Relaxed structures from a DFT study of P on Te's site in ZnTe (F-43m)

They can include metastable forms and reference structures, such as a clean host or a free molecule. Learned potentials proposed many of the starting structures, and made any amorphous part.

A periodic cell (PTe26Zn27, charge -1), relaxed in r2SCAN+rVV10:
54
Lattice="9.1221 0 -9.1221 0 9.1221 -9.1221 9.1221 9.1221 0" pbc="T T T"
Zn 15.206 15.213 -18.223
Zn 9.305 9.307 -18.066
Zn 11.984 11.995 -18.064
Te 13.65 13.649 -16.755
P 10.642 10.65 -16.72
Te 16.755 16.754 -16.745
Zn 11.986 9.306 -15.381
Zn 9.297 11.989 -15.38
Zn 9.113 6.111 -15.194
Zn 6.106 9.12 -15.196
Zn 15.175 12.174 -15.199
Zn 12.168 15.179 -15.201
Te 10.662 7.633 -13.714
Te 13.65 10.613 -13.72
Te 7.631 10.662 -13.714
Te 10.614 13.648 -13.72
Te 16.726 13.672 -13.686
Te 13.68 16.717 -13.689
Zn 6.083 6.083 -12.164
Zn 12.144 6.093 -12.161
Zn 9.117 9.122 -12.185
Zn 15.206 9.155 -12.163
Zn 6.082 12.152 -12.162
Zn 12.17 12.175 -12.194
Zn 9.149 15.213 -12.165
Zn 9.119 3.053 -12.132
Zn 3.054 9.12 -12.138
Te 10.642 10.641 -10.653
Te 10.672 4.529 -10.609
Te 7.606 7.596 -10.641
Te 13.687 7.601 -10.646
Te 16.76 10.612 -10.607
Te 4.531 10.665 -10.612
Te 7.602 13.686 -10.647
Te 13.682 13.672 -10.643
Te 10.625 16.753 -10.613
Zn 6.113 3.054 -9.128
Zn 3.054 6.112 -9.131
Zn 9.12 6.06 -9.126
Zn 6.062 9.123 -9.132
Zn 12.166 9.133 -9.121
Zn 9.124 12.171 -9.12
Te 7.637 4.528 -7.574
Te 4.532 7.635 -7.584
Te 10.644 7.592 -7.604
Te 7.593 10.639 -7.603
Te 13.695 10.643 -7.601
Te 10.644 13.694 -7.603
Zn 3.041 3.049 -6.081
Zn 6.083 6.093 -6.103
Zn 9.127 9.13 -6.081
Te 4.563 4.566 -4.56
Te 7.6 7.601 -4.56
Te 10.646 10.641 -4.55

A periodic cell (PTe26Zn27, charge +1), relaxed in r2SCAN+rVV10:
54
Lattice="9.1221 0 -9.1221 0 9.1221 -9.1221 9.1221 9.1221 0" pbc="T T T"
Te 16.812 16.795 -16.683
Te 13.081 13.073 -16.57
P 11.233 11.224 -16.447
Zn 12.19 9.395 -15.281
Zn 9.405 12.187 -15.282
Zn 15.108 12.046 -15.14
Zn 12.034 15.104 -15.144
Te 10.691 7.714 -13.77
Te 7.709 10.692 -13.772
Te 16.646 13.698 -13.796
Te 13.701 16.641 -13.807
Te 13.707 10.596 -13.487
Te 10.594 13.704 -13.483
Zn 9.133 9.146 -12.192
Zn 15.201 15.213 -12.178
Zn 15.231 9.077 -12.06
Zn 12.177 12.179 -12.033
Zn 9.066 15.23 -12.049
Te 10.571 4.578 -10.784
Te 4.58 10.554 -10.792
Te 7.612 7.603 -10.69
Te 13.609 7.567 -10.603
Te 10.618 10.623 -10.594
Te 16.738 10.733 -10.645
Te 7.558 13.606 -10.591
Te 13.723 13.72 -10.581
Te 10.73 16.729 -10.635
Zn 9.098 6.071 -9.157
Zn 6.072 9.102 -9.161
Zn 12.124 9.13 -9.053
Zn 6.112 3.105 -9.044
Zn 3.096 6.107 -9.038
Zn 9.122 12.132 -9.046
Te 7.685 4.554 -7.551
Te 10.62 7.544 -7.599
Te 4.565 7.674 -7.556
Te 7.545 10.615 -7.596
Te 13.691 10.644 -7.611
Te 10.65 13.681 -7.601
Zn 6.088 0.075 -6.062
Zn 0.076 6.083 -6.053
Zn 6.113 6.112 -6.092
Zn 9.091 9.093 -6.106
Zn 12.168 12.16 -6.093
Te 4.568 4.571 -4.606
Te 10.624 10.615 -4.625
Te 7.602 7.595 -4.508
Zn 12.183 9.069 -3.198
Zn 9.08 12.191 -3.194
Zn 6.09 3.038 -3.143
Zn 3.03 6.102 -3.141
Zn 2.684 2.677 -0.408
Zn 8.988 8.994 -0.265
Zn 6.367 6.38 -0.243

A periodic cell (PTe63Zn64, charge -1), relaxed in r2SCAN+rVV10:
128
Lattice="-12.1628 0 12.1628 0 12.1628 12.1628 -12.1628 12.1628 0" pbc="T T T"
Zn -6.074 3.039 3.038
Zn -9.126 6.09 3.037
Zn -12.168 9.152 3.041
Zn -15.174 12.157 3.039
Te -10.628 10.676 4.518
Te -13.646 13.692 4.519
Te -4.558 4.561 4.563
Te -7.602 7.604 4.561
Zn -12.164 12.16 6.048
Zn -9.126 3.038 6.09
Zn -12.167 6.085 6.086
Zn -6.085 6.083 6.078
Zn -15.202 9.123 6.081
Zn -9.14 9.147 6.056
Zn -18.241 12.16 6.084
Zn -15.179 15.187 6.055
Te -7.6 4.561 7.605
Te -10.635 7.599 7.603
Te -4.561 7.6 7.602
Te -13.679 10.644 7.596
Te -7.6 10.639 7.597
Te -16.724 13.687 7.603
Te -10.644 13.681 7.594
Te -13.684 16.723 7.597
Zn -15.202 6.08 9.123
Zn -9.14 6.055 9.148
Zn -18.244 9.123 9.123
Zn -12.168 9.119 9.119
Zn -6.081 9.127 9.123
Zn -15.207 12.158 9.119
Zn -9.125 12.169 9.113
Zn -18.271 15.187 9.147
Zn -12.158 15.203 9.114
Zn -15.201 18.246 9.124
Zn -12.167 3.038 9.155
Zn -21.285 12.156 9.153
Te -13.678 7.592 10.647
Te -7.6 7.596 10.64
Te -16.73 10.644 10.647
Te -10.643 10.639 10.641
Te -4.556 10.64 10.642
Te -13.685 13.681 10.64
Te -7.599 13.68 10.642
Te -16.728 16.723 10.641
Te -10.642 16.724 10.642
Te -13.683 19.768 10.642
Te -10.626 4.512 10.685
Te -19.807 13.692 10.681
Zn -15.171 3.038 12.158
Zn -12.164 6.048 12.163
Zn -18.239 6.085 12.158
Zn -15.206 9.12 12.157
Zn -9.125 9.116 12.167
Zn -21.285 9.152 12.157
Zn -18.276 12.162 12.161
Zn -12.165 12.162 12.161
Zn -6.07 12.17 12.168
Zn -15.211 15.203 12.167
Zn -9.12 15.207 12.159
Zn -18.271 18.22 12.181
Zn -12.157 18.257 12.168
Zn -15.18 21.31 12.181
Zn -24.14 12.345 12.348
Zn -21.47 15.016 12.345
Te -13.642 4.512 13.7
Te -16.723 7.599 13.69
Te -10.641 7.593 13.684
Te -13.684 10.639 13.683
Te -7.599 10.64 13.683
Te -19.808 10.677 13.695
P -22.805 13.679 13.683
Te -16.73 13.679 13.681
Te -10.642 13.681 13.684
Te -4.554 13.681 13.686
Te -19.808 16.674 13.663
Te -13.683 16.724 13.683
Te -7.6 16.723 13.682
Te -16.725 19.761 13.677
Te -10.641 19.769 13.685
Te -13.642 22.841 13.665
Zn -21.47 12.342 15.018
Zn -24.145 15.014 15.017
Zn -15.179 6.056 15.185
Zn -18.27 9.149 15.185
Zn -12.159 9.116 15.201
Zn -15.211 12.168 15.201
Zn -9.12 12.16 15.205
Zn -18.278 15.203 15.205
Zn -12.167 15.207 15.206
Zn -21.284 18.209 15.204
Zn -15.208 18.245 15.208
Zn -18.244 21.281 15.207
Te -13.685 7.596 16.725
Te -16.728 10.639 16.725
Te -10.642 10.64 16.727
Te -19.81 13.659 16.679
Te -13.683 13.68 16.726
Te -7.601 13.68 16.725
Te -22.826 16.675 16.678
Te -16.73 16.714 16.718
Te -10.643 16.723 16.726
Te -19.77 19.754 16.718
Te -13.679 19.765 16.719
Te -16.72 22.806 16.72
Zn -15.201 9.127 18.244
Zn -18.269 12.183 18.218
Zn -21.283 15.206 18.209
Zn -15.207 15.207 18.246
Zn -24.307 18.22 18.217
Zn -18.246 18.242 18.241
Zn -21.281 21.282 18.245
Zn -12.157 12.17 18.255
Te -13.683 10.64 19.77
Te -16.724 13.673 19.764
Te -10.639 13.679 19.773
Te -19.769 16.715 19.758
Te -13.678 16.715 19.77
Te -22.811 19.761 19.764
Te -16.724 19.761 19.764
Te -19.768 22.806 19.769
Zn -15.178 12.182 21.31
Zn -18.242 15.207 21.281
Zn -21.28 18.246 21.281
Zn -24.307 21.311 21.308
Te -16.718 16.715 22.81
Te -19.769 19.766 22.81
Te -22.823 22.842 22.847
Te -13.638 13.657 22.85

A periodic cell (PTe26Zn27, charge -1), relaxed in HSE06:
54
Lattice="9.1221 0 -9.1221 0 9.1221 -9.1221 9.1221 9.1221 0" pbc="T T T"
Zn 15.206 15.213 -18.223
Zn 9.305 9.307 -18.066
Zn 11.984 11.995 -18.064
Te 13.65 13.649 -16.755
P 10.642 10.65 -16.72
Te 16.755 16.754 -16.745
Zn 11.986 9.306 -15.381
Zn 9.297 11.989 -15.38
Zn 9.113 6.111 -15.194
Zn 6.106 9.12 -15.196
Zn 15.175 12.174 -15.199
Zn 12.168 15.179 -15.201
Te 10.662 7.633 -13.714
Te 13.65 10.613 -13.72
Te 7.631 10.662 -13.714
Te 10.614 13.648 -13.72
Te 16.726 13.672 -13.686
Te 13.68 16.717 -13.689
Zn 6.083 6.083 -12.164
Zn 12.144 6.093 -12.161
Zn 9.117 9.122 -12.185
Zn 15.206 9.155 -12.163
Zn 6.082 12.152 -12.162
Zn 12.17 12.175 -12.194
Zn 9.149 15.213 -12.165
Zn 9.119 3.053 -12.132
Zn 3.054 9.12 -12.138
Te 10.642 10.641 -10.653
Te 10.672 4.529 -10.609
Te 7.606 7.596 -10.641
Te 13.687 7.601 -10.646
Te 16.76 10.612 -10.607
Te 4.531 10.665 -10.612
Te 7.602 13.686 -10.647
Te 13.682 13.672 -10.643
Te 10.625 16.753 -10.613
Zn 6.113 3.054 -9.128
Zn 3.054 6.112 -9.131
Zn 9.12 6.06 -9.126
Zn 6.062 9.123 -9.132
Zn 12.166 9.133 -9.121
Zn 9.124 12.171 -9.12
Te 7.637 4.528 -7.574
Te 4.532 7.635 -7.584
Te 10.644 7.592 -7.604
Te 7.593 10.639 -7.603
Te 13.695 10.643 -7.601
Te 10.644 13.694 -7.603
Zn 3.041 3.049 -6.081
Zn 6.083 6.093 -6.103
Zn 9.127 9.13 -6.081
Te 4.563 4.566 -4.56
Te 7.6 7.601 -4.56
Te 10.646 10.641 -4.55

A periodic cell (PTe26Zn27, net moment 1 μB), relaxed in HSE06:
54
Lattice="9.1221 0 -9.1221 0 9.1221 -9.1221 9.1221 9.1221 0" pbc="T T T"
Zn 15.204 15.218 -18.227
Zn 9.303 9.305 -18.067
Zn 11.983 12.004 -18.061
Te 13.649 13.644 -16.754
P 10.645 10.635 -16.722
Te 16.753 16.747 -16.744
Zn 11.99 9.306 -15.377
Zn 9.305 12.003 -15.384
Zn 9.114 6.113 -15.194
Zn 6.105 9.128 -15.196
Zn 15.175 12.18 -15.198
Zn 12.167 15.187 -15.202
Te 10.661 7.626 -13.712
Te 13.651 10.607 -13.719
Te 7.633 10.658 -13.716
Te 10.615 13.644 -13.72
Te 16.725 13.669 -13.684
Te 13.681 16.714 -13.688
Zn 6.082 6.088 -12.164
Zn 12.145 6.097 -12.161
Zn 9.116 9.13 -12.184
Zn 15.206 9.159 -12.162
Zn 12.171 12.179 -12.194
Zn 9.143 15.219 -12.166
Zn 9.117 3.057 -12.131
Zn 3.052 9.128 -12.14
Te 10.642 10.637 -10.653
Te 10.671 4.522 -10.607
Te 7.604 7.593 -10.642
Te 13.685 7.596 -10.646
Te 16.761 10.605 -10.607
Te 4.531 10.66 -10.611
Te 7.603 13.68 -10.645
Te 13.683 13.668 -10.644
Te 10.625 16.746 -10.616
Zn 6.114 3.057 -9.13
Zn 3.054 6.114 -9.132
Zn 9.119 6.067 -9.126
Zn 6.062 9.13 -9.13
Zn 12.165 9.137 -9.121
Zn 9.126 12.174 -9.12
Te 7.638 4.522 -7.575
Te 4.535 7.627 -7.583
Te 10.643 7.588 -7.604
Te 7.593 10.636 -7.602
Te 13.695 10.638 -7.602
Te 10.644 13.689 -7.603
Zn 3.041 3.051 -6.083
Zn 6.085 6.097 -6.1
Zn 9.127 9.137 -6.081
Te 4.562 4.559 -4.561
Te 7.601 7.597 -4.561
Te 10.645 10.638 -4.55
Zn 6.083 3.042 -3.041

A periodic cell (PTe26Zn27, charge +1), relaxed in HSE06:
54
Lattice="9.1221 0 -9.1221 0 9.1221 -9.1221 9.1221 9.1221 0" pbc="T T T"
Te 16.807 16.792 -16.672
Te 13.045 13.04 -16.519
P 11.241 11.225 -16.447
Zn 12.207 9.392 -15.28
Zn 9.407 12.201 -15.285
Zn 15.116 12.043 -15.141
Zn 12.033 15.115 -15.145
Te 10.693 7.723 -13.775
Te 7.717 10.698 -13.782
Te 16.639 13.701 -13.793
Te 13.703 16.636 -13.802
Te 13.704 10.613 -13.491
Te 10.611 13.702 -13.49
Zn 9.129 9.146 -12.194
Zn 15.2 15.212 -12.174
Zn 15.225 9.082 -12.064
Zn 9.071 15.225 -12.055
Zn 12.179 12.18 -12.031
Te 10.569 4.583 -10.789
Te 4.582 10.551 -10.798
Te 7.61 7.604 -10.692
Te 13.604 7.574 -10.607
Te 10.619 10.62 -10.596
Te 16.734 10.733 -10.647
Te 7.566 13.603 -10.594
Te 13.723 13.72 -10.586
Te 10.729 16.725 -10.638
Zn 9.092 6.072 -9.158
Zn 6.072 9.099 -9.163
Zn 6.111 3.109 -9.047
Zn 3.101 6.106 -9.043
Zn 12.123 9.132 -9.05
Zn 9.127 12.128 -9.044
Te 10.615 7.546 -7.601
Te 4.571 7.669 -7.558
Te 7.547 10.61 -7.598
Te 13.697 10.651 -7.613
Te 10.658 13.684 -7.603
Te 7.678 4.56 -7.546
Zn 6.083 0.076 -6.055
Zn 6.115 6.116 -6.084
Zn 9.086 9.088 -6.103
Zn 12.168 12.157 -6.093
Zn 0.078 6.079 -6.047
Te 4.57 4.569 -4.61
Te 10.62 10.615 -4.621
Te 7.602 7.599 -4.499
Zn 12.183 9.063 -3.202
Zn 9.073 12.193 -3.196
Zn 6.097 3.036 -3.147
Zn 3.032 6.107 -3.149
Zn 2.68 2.672 -0.419
Zn 8.983 8.988 -0.261
Zn 6.363 6.375 -0.241

A periodic cell (PTe26Zn27, charge +1), relaxed in DD-RSH-CAM:
54
Lattice="9.1221 0 -9.1221 0 9.1221 -9.1221 9.1221 9.1221 0" pbc="T T T"
Te 16.813 16.797 -16.664
Te 13.038 13.032 -16.56
P 11.239 11.222 -16.467
Zn 12.208 9.392 -15.282
Zn 9.408 12.2 -15.287
Zn 12.037 15.103 -15.154
Zn 15.104 12.047 -15.15
Te 10.697 7.732 -13.781
Te 7.725 10.703 -13.788
Te 16.631 13.707 -13.803
Te 13.708 16.628 -13.814
Te 13.707 10.608 -13.484
Te 10.605 13.705 -13.482
Zn 9.129 9.145 -12.196
Zn 15.201 15.213 -12.174
Zn 15.227 9.076 -12.05
Zn 12.18 12.18 -12.031
Zn 9.065 15.227 -12.04
Te 10.566 4.597 -10.795
Te 4.596 10.548 -10.805
Te 7.612 7.605 -10.692
Te 13.595 7.564 -10.596
Te 10.617 10.619 -10.599
Te 16.744 10.74 -10.639
Te 7.554 13.594 -10.582
Te 13.725 13.723 -10.585
Te 10.735 16.736 -10.629
Zn 9.09 6.071 -9.156
Zn 6.073 9.095 -9.162
Zn 6.112 3.11 -9.044
Zn 3.103 6.106 -9.04
Zn 12.121 9.133 -9.049
Zn 9.128 12.125 -9.043
Te 10.617 7.542 -7.601
Te 4.569 7.671 -7.551
Te 7.543 10.614 -7.598
Te 13.698 10.651 -7.614
Te 10.658 13.685 -7.603
Te 7.68 4.558 -7.539
Zn 6.085 0.078 -6.053
Zn 6.116 6.116 -6.086
Zn 9.085 9.087 -6.107
Zn 12.167 12.155 -6.093
Zn 0.082 6.08 -6.044
Te 4.571 4.571 -4.612
Te 10.618 10.614 -4.619
Te 7.603 7.6 -4.498
Zn 6.101 3.035 -3.154
Zn 3.031 6.111 -3.156
Zn 12.19 9.057 -3.207
Zn 9.069 12.199 -3.202
Zn 2.666 2.658 -0.453
Zn 6.334 6.348 -0.202
Zn 9.019 9.026 -0.221

A periodic cell (PTe26Zn27, charge -1), relaxed in DD-RSH-CAM:
54
Lattice="9.1221 0 -9.1221 0 9.1221 -9.1221 9.1221 9.1221 0" pbc="T T T"
Zn 15.206 15.213 -18.223
Zn 9.305 9.307 -18.066
Zn 11.984 11.995 -18.064
Te 13.65 13.649 -16.755
P 10.642 10.65 -16.72
Te 16.755 16.754 -16.745
Zn 11.986 9.306 -15.381
Zn 9.297 11.989 -15.38
Zn 9.113 6.111 -15.194
Zn 6.106 9.12 -15.196
Zn 15.175 12.174 -15.199
Zn 12.168 15.179 -15.201
Te 10.662 7.633 -13.714
Te 13.65 10.613 -13.72
Te 7.631 10.662 -13.714
Te 10.614 13.648 -13.72
Te 16.726 13.672 -13.686
Te 13.68 16.717 -13.689
Zn 6.083 6.083 -12.164
Zn 12.144 6.093 -12.161
Zn 9.117 9.122 -12.185
Zn 15.206 9.155 -12.163
Zn 6.082 12.152 -12.162
Zn 12.17 12.175 -12.194
Zn 9.149 15.213 -12.165
Zn 9.119 3.053 -12.132
Zn 3.054 9.12 -12.138
Te 10.642 10.641 -10.653
Te 10.672 4.529 -10.609
Te 7.606 7.596 -10.641
Te 13.687 7.601 -10.646
Te 16.76 10.612 -10.607
Te 4.531 10.665 -10.612
Te 7.602 13.686 -10.647
Te 13.682 13.672 -10.643
Te 10.625 16.753 -10.613
Zn 6.113 3.054 -9.128
Zn 3.054 6.112 -9.131
Zn 9.12 6.06 -9.126
Zn 6.062 9.123 -9.132
Zn 12.166 9.133 -9.121
Zn 9.124 12.171 -9.12
Te 7.637 4.528 -7.574
Te 4.532 7.635 -7.584
Te 10.644 7.592 -7.604
Te 7.593 10.639 -7.603
Te 13.695 10.643 -7.601
Te 10.644 13.694 -7.603
Zn 3.041 3.049 -6.081
Zn 6.083 6.093 -6.103
Zn 9.127 9.13 -6.081
Te 4.563 4.566 -4.56
Te 7.6 7.601 -4.56
Te 10.646 10.641 -4.55

A periodic cell (PTe26Zn27, net moment 1 μB), relaxed in DD-RSH-CAM:
54
Lattice="9.1221 0 -9.1221 0 9.1221 -9.1221 9.1221 9.1221 0" pbc="T T T"
Zn 15.204 15.218 -18.227
Zn 9.303 9.305 -18.067
Zn 11.983 12.004 -18.061
Te 13.649 13.644 -16.754
P 10.645 10.635 -16.722
Te 16.753 16.747 -16.744
Zn 11.99 9.306 -15.377
Zn 9.305 12.003 -15.384
Zn 9.114 6.113 -15.194
Zn 6.105 9.128 -15.196
Zn 15.175 12.18 -15.198
Zn 12.167 15.187 -15.202
Te 10.661 7.626 -13.712
Te 13.651 10.607 -13.719
Te 7.633 10.658 -13.716
Te 10.615 13.644 -13.72
Te 16.725 13.669 -13.684
Te 13.681 16.714 -13.688
Zn 6.082 6.088 -12.164
Zn 12.145 6.097 -12.161
Zn 9.116 9.13 -12.184
Zn 15.206 9.159 -12.162
Zn 12.171 12.179 -12.194
Zn 9.143 15.219 -12.166
Zn 9.117 3.057 -12.131
Zn 3.052 9.128 -12.14
Te 10.642 10.637 -10.653
Te 10.671 4.522 -10.607
Te 7.604 7.593 -10.642
Te 13.685 7.596 -10.646
Te 16.761 10.605 -10.607
Te 4.531 10.66 -10.611
Te 7.603 13.68 -10.645
Te 13.683 13.668 -10.644
Te 10.625 16.746 -10.616
Zn 6.114 3.057 -9.13
Zn 3.054 6.114 -9.132
Zn 9.119 6.067 -9.126
Zn 6.062 9.13 -9.13
Zn 12.165 9.137 -9.121
Zn 9.126 12.174 -9.12
Te 7.638 4.522 -7.575
Te 4.535 7.627 -7.583
Te 10.643 7.588 -7.604
Te 7.593 10.636 -7.602
Te 13.695 10.638 -7.602
Te 10.644 13.689 -7.603
Zn 3.041 3.051 -6.083
Zn 6.085 6.097 -6.1
Zn 9.127 9.137 -6.081
Te 4.562 4.559 -4.561
Te 7.601 7.597 -4.561
Te 10.645 10.638 -4.55
Zn 6.083 3.042 -3.041
